Relaxed structures: Pt3Al

Biaxial strain was applied to Pt3Al in the (111) plane. Positive strain is tensile. The atoms and the rest of the lattice relaxed, so that the only stress is the imposed one.

Pt3Al (Pm-3m), relaxed in r2SCAN (VASP):
{"group": "Pm-3m", "cell": {"a": 3.891}, "sites": [["Al", "1a", 0, 0, 0], ["Pt", "3c", 0, 0.5, 0.5]]}

Pt3Al (Pm-3m), relaxed in optB88-vdW (VASP):
{"group": "Pm-3m", "cell": {"a": 3.927}, "sites": [["Al", "1a", 0, 0, 0], ["Pt", "3c", 0, 0.5, 0.5]]}

Pt3Al (Pm-3m), relaxed in LAK (VASP):
{"group": "Pm-3m", "cell": {"a": 3.928}, "sites": [["Al", "1a", 0, 0, 0], ["Pt", "3c", 0, 0.5, 0.5]]}

Pt3Al (Pm-3m), -2% biaxial strain in the (111) plane, relaxed in r2SCAN (VASP):
{"group": "R-3m", "cell": {"a": 5.393, "c": 6.849}, "sites": [["Al", "3a", 0, 0, 0], ["Pt", "9e", 0, 0.5, 0]]}

Pt3Al (Pm-3m), -2% biaxial strain in the (111) plane, relaxed in PBEsol (Quantum ESPRESSO):
{"group": "R-3m", "cell": {"a": 5.363, "c": 6.807}, "sites": [["Al", "3a", 0, 0, 0], ["Pt", "9e", 0, 0.5, 0]]}

Pt3Al (Pm-3m), -2% biaxial strain in the (111) plane, relaxed in optB88-vdW (VASP):
{"group": "R-3m", "cell": {"a": 5.442, "c": 6.919}, "sites": [["Al", "3a", 0, 0, 0], ["Pt", "9e", 0, 0.5, 0]]}

Pt3Al (Pm-3m), -2% biaxial strain in the (111) plane, relaxed in LAK (VASP):
{"group": "R-3m", "cell": {"a": 5.443, "c": 6.914}, "sites": [["Al", "3a", 0, 0, 0], ["Pt", "9e", 0, 0.5, 0]]}

Pt3Al (Pm-3m), -1% biaxial strain in the (111) plane, relaxed in r2SCAN (VASP):
{"group": "R-3m", "cell": {"a": 5.448, "c": 6.794}, "sites": [["Al", "3a", 0, 0, 0], ["Pt", "9e", 0, 0.5, 0]]}

Pt3Al (Pm-3m), -1% biaxial strain in the (111) plane, relaxed in PBEsol (Quantum ESPRESSO):
{"group": "R-3m", "cell": {"a": 5.418, "c": 6.755}, "sites": [["Al", "3a", 0, 0, 0], ["Pt", "9e", 0, 0.5, 0]]}

Pt3Al (Pm-3m), -1% biaxial strain in the (111) plane, relaxed in optB88-vdW (VASP):
{"group": "R-3m", "cell": {"a": 5.498, "c": 6.86}, "sites": [["Al", "3a", 0, 0, 0], ["Pt", "9e", 0, 0.5, 0]]}

Pt3Al (Pm-3m), -1% biaxial strain in the (111) plane, relaxed in LAK (VASP):
{"group": "R-3m", "cell": {"a": 5.499, "c": 6.858}, "sites": [["Al", "3a", 0, 0, 0], ["Pt", "9e", 0, 0.5, 0]]}

Pt3Al (Pm-3m), +1% biaxial strain in the (111) plane, relaxed in r2SCAN (VASP):
{"group": "R-3m", "cell": {"a": 5.558, "c": 6.685}, "sites": [["Al", "3a", 0, 0, 0], ["Pt", "9e", 0, 0.5, 0]]}

Pt3Al (Pm-3m), +1% biaxial strain in the (111) plane, relaxed in PBEsol (Quantum ESPRESSO):
{"group": "R-3m", "cell": {"a": 5.527, "c": 6.651}, "sites": [["Al", "3a", 0, 0, 0], ["Pt", "9e", 0, 0.5, 0]]}

Pt3Al (Pm-3m), +1% biaxial strain in the (111) plane, relaxed in optB88-vdW (VASP):
{"group": "R-3m", "cell": {"a": 5.609, "c": 6.742}, "sites": [["Al", "3a", 0, 0, 0], ["Pt", "9e", 0, 0.5, 0]]}

Pt3Al (Pm-3m), +1% biaxial strain in the (111) plane, relaxed in LAK (VASP):
{"group": "R-3m", "cell": {"a": 5.61, "c": 6.747}, "sites": [["Al", "3a", 0, 0, 0], ["Pt", "9e", 0, 0.5, 0]]}

Pt3Al (Pm-3m), +2% biaxial strain in the (111) plane, relaxed in r2SCAN (VASP):
{"group": "R-3m", "cell": {"a": 5.613, "c": 6.629}, "sites": [["Al", "3a", 0, 0, 0], ["Pt", "9e", 0, 0.5, 0]]}

Pt3Al (Pm-3m), +2% biaxial strain in the (111) plane, relaxed in PBEsol (Quantum ESPRESSO):
{"group": "R-3m", "cell": {"a": 5.582, "c": 6.597}, "sites": [["Al", "3a", 0, 0, 0], ["Pt", "9e", 0, 0.5, 0]]}

Pt3Al (Pm-3m), +2% biaxial strain in the (111) plane, relaxed in optB88-vdW (VASP):
{"group": "R-3m", "cell": {"a": 5.664, "c": 6.683}, "sites": [["Al", "3a", 0, 0, 0], ["Pt", "9e", 0, 0.5, 0]]}

Pt3Al (Pm-3m), +2% biaxial strain in the (111) plane, relaxed in LAK (VASP):
{"group": "R-3m", "cell": {"a": 5.666, "c": 6.691}, "sites": [["Al", "3a", 0, 0, 0], ["Pt", "9e", 0, 0.5, 0]]}

Pt3Al (Pm-3m), +2% biaxial strain in the (111) plane, other dimensions held, relaxed in r2SCAN (VASP):
{"group": "R-3m", "cell": {"a": 5.613, "c": 6.739}, "sites": [["Al", "3a", 0, 0, 0], ["Pt", "9e", 0, 0.5, 0]]}

Pt3Al (Pm-3m), +2% biaxial strain in the (111) plane, other dimensions held, relaxed in PBEsol (Quantum ESPRESSO):
{"group": "R-3m", "cell": {"a": 5.582, "c": 6.703}, "sites": [["Al", "3a", 0, 0, 0], ["Pt", "9e", 0, 0.5, 0]]}

Pt3Al (Pm-3m), +2% biaxial strain in the (111) plane, other dimensions held, relaxed in optB88-vdW (VASP):
{"group": "R-3m", "cell": {"a": 5.664, "c": 6.801}, "sites": [["Al", "3a", 0, 0, 0], ["Pt", "9e", 0, 0.5, 0]]}

Pt3Al (Pm-3m), +2% biaxial strain in the (111) plane, other dimensions held, relaxed in LAK (VASP):
{"group": "R-3m", "cell": {"a": 5.666, "c": 6.803}, "sites": [["Al", "3a", 0, 0, 0], ["Pt", "9e", 0, 0.5, 0]]}
